Relaxed structures: HfTiO4

One point defect at a time was put into HfTiO4: O vacancy (next to 2 Hf and 1 Ti); Hf-on-Ti antisite. The perfect cell has 24 atoms. Its lattice was held, and the atoms relaxed.

HfTiO4 (P21212), relaxed in r2SCAN (VASP):
{"group": "P2_12_12", "cell": {"a": 4.699, "b": 5.081, "c": 5.624}, "sites": [["Hf", "2a", 0, 0, 0.0817], ["O", "4c", 0.2198, 0.3386, 0.1457], ["O", "4c", 0.2347, 0.8252, 0.3737], ["Ti", "2b", 0, 0.5, 0.4256]]}

A neutral O vacancy (next to 2 Hf and 1 Ti) in HfTiO4 (P21212), 24-atom cell, relaxed in r2SCAN (VASP):
23
Lattice="-4.6988 5.0812 0 -4.6988 -5.0812 0 4.6988 0 5.6243" pbc="T T T"
Hf -4.681 -0.004 0.44
Hf 0.017 -0.055 0.561
O -3.686 -3.378 0.791
O -5.732 -1.73 0.791
O -1.071 -1.74 0.835
O -3.66 1.72 0.799
O -3.603 -0.896 2.094
O -5.777 0.87 2.095
O -1.132 0.906 2.055
O -3.658 4.187 2.09
Ti -4.693 -2.532 2.386
Ti -4.738 2.504 2.432
Ti -2.36 -0.007 3.244
Ti 2.397 0.007 3.224
O -1.243 -1.609 3.544
O -3.436 1.66 3.525
O 1.274 1.665 3.503
O -1.208 3.472 3.552
O -3.407 -0.823 4.807
O 1.372 -0.788 4.823
O -1.308 0.824 4.795
Hf -2.38 -2.524 5.151
Hf -2.354 2.536 5.155

A neutral O vacancy (next to 2 Hf and 1 Ti) in HfTiO4 (P21212), 24-atom cell, relaxed in PBEsol (VASP):
23
Lattice="-4.6927 5.0623 0 -4.6927 -5.0623 0 4.6927 0 5.6082" pbc="T T T"
Hf -4.669 -0.006 0.434
Hf 0.016 -0.055 0.581
O -3.68 -3.359 0.788
O -5.725 -1.726 0.785
O -1.07 -1.737 0.846
O -3.658 1.72 0.803
O -1.126 0.913 2.045
O -3.603 -0.892 2.087
O -5.777 0.851 2.081
O -3.641 4.176 2.092
Ti -4.693 -2.527 2.38
Ti -4.752 2.461 2.451
Ti -2.366 -0.018 3.239
Ti 2.374 -0.014 3.181
O -1.235 -1.584 3.533
O -3.428 1.661 3.516
O 1.283 1.65 3.485
O -1.204 3.468 3.54
O -3.404 -0.812 4.792
O 1.392 -0.765 4.804
O -1.3 0.824 4.777
Hf -2.387 -2.507 5.132
Hf -2.344 2.527 5.14

A neutral Hf-on-Ti antisite in HfTiO4 (P21212), 24-atom cell, relaxed in r2SCAN (VASP):
24
Lattice="-4.6988 5.0812 0 -4.6988 -5.0812 0 4.6988 0 5.6243" pbc="T T T"
Hf 0.001 -0.067 0.431
Hf -4.7 0.067 0.431
O -3.661 -3.427 0.81
O -1.046 -1.754 0.83
O -5.737 -1.654 0.81
O -3.653 1.754 0.83
O -3.556 -0.838 2.048
O -1.143 0.838 2.048
O -5.796 0.892 2.102
O -3.601 4.189 2.102
Hf -4.699 -2.541 2.42
Ti -4.699 2.541 2.41
Ti -2.349 0 3.219
Ti 2.349 0 3.236
O -1.241 -1.646 3.527
O -3.458 1.646 3.527
O 1.307 1.594 3.607
O -1.307 3.487 3.607
O -1.281 -4.259 4.812
O -3.393 -0.867 4.759
O 1.281 -0.822 4.812
O -1.305 0.867 4.759
Hf -2.309 -2.555 5.177
Hf -2.389 2.555 5.177

A neutral Hf-on-Ti antisite in HfTiO4 (P21212), 24-atom cell, relaxed in PBEsol (VASP):
24
Lattice="-4.6927 5.0623 0 -4.6927 -5.0623 0 4.6927 0 5.6082" pbc="T T T"
Hf 0 -0.072 0.428
Hf -4.693 0.072 0.428
O -3.656 -3.419 0.814
O -1.047 -1.753 0.835
O -5.73 -1.644 0.814
O -3.646 1.753 0.835
O -3.549 -0.835 2.037
O -1.144 0.835 2.037
O -5.786 0.891 2.098
O -3.599 4.171 2.098
Hf -4.693 -2.531 2.419
Ti -4.693 2.531 2.413
Ti -2.346 0 3.205
Ti 2.346 0 3.216
O -1.239 -1.635 3.517
O -3.453 1.635 3.517
O 1.308 1.584 3.6
O -1.308 3.478 3.6
O -3.39 -0.866 4.737
O -1.302 0.866 4.737
O -1.277 -4.245 4.791
O 1.277 -0.818 4.791
Hf -2.304 -2.546 5.165
Hf -2.389 2.546 5.165
